Computed properties of Hf8B5C3 (I4/mmm)

This crystal was built from HfC (Fm-3m) by replacing 62.5% of the C by B in an ordered pattern.

The geometry is from r2SCAN (VASP, 520 eV cutoff) under symmetry constraints. Single-point runs followed with the hybrid HSE06 (VASP). Values from PBEsol (VASP) and the machine-learned potential MACE-MPA-0 follow a separate relaxation.

Computing times, on virtual CPUs of a shared AMD EPYC server
Method | k-points | One run
r2SCAN (VASP) | 6×6×6 | not given
r2SCAN (GPAW) | 6×6×6 | 10 min on 8 CPUs
PBEsol (VASP) | 6×6×6 | not given
v2-sregTM (VASP) | 6×6×6 | not given
MS2 (VASP) | 6×6×6 | not given
HSE06 (VASP) | 6×6×6 | not given
MACE-MPA-0 | n/a | 1.1 s on 1 CPU
One run is the wall time to compute the 16-atom cell from scratch, at fixed geometry with those k-points, plus any analysis of its bands, orbitals and charges, which differs between methods. HSE06 (VASP) takes its exact exchange from every second k-point along each axis.

The formation energy's elemental references include diamond-cubic C. HSE06 tends to make a metal's bands too wide and its moments too large, so a GGA is often nearer to measurement. The density of states is a broadened average over interpolated bands, and can be 20% or more from the value at the Fermi level itself.

{"space_group": "I4/mmm (No. 139)", "abc_angstrom": [6.717, 6.717, 9.484], "angles": [90, 90, 90], "sites": [["B", "8f", 0.25, 0.25, 0.25], ["B", "2b", 0, 0, 0.5], ["C", "4c", 0, 0.5, 0], ["C", "2a", 0, 0, 0], ["Hf", "8h", 0.2453, 0.2453, 0], ["Hf", "4d", 0, 0.5, 0.25], ["Hf", "4e", 0, 0, 0.2434]]}

At 0 K, MACE-MPA-0 finds no imaginary vibration at the zone centre.

Method | Formation energy (eV/atom) | Volume per atom (Å³) | Bulk modulus (GPa) | Density of states within 0.4 eV of E_F (states/eV per atom)
r2SCAN | −0.717 | 13.37 | n/a | 0.39
HSE06 | n/a | n/a | n/a | 0.33
PBEsol | −0.641 | 13.10 | n/a | 0.40
MACE-MPA-0 | −0.612 | 13.68 | 194 | n/a

It has no band gap in r2SCAN. It has none in HSE06 either.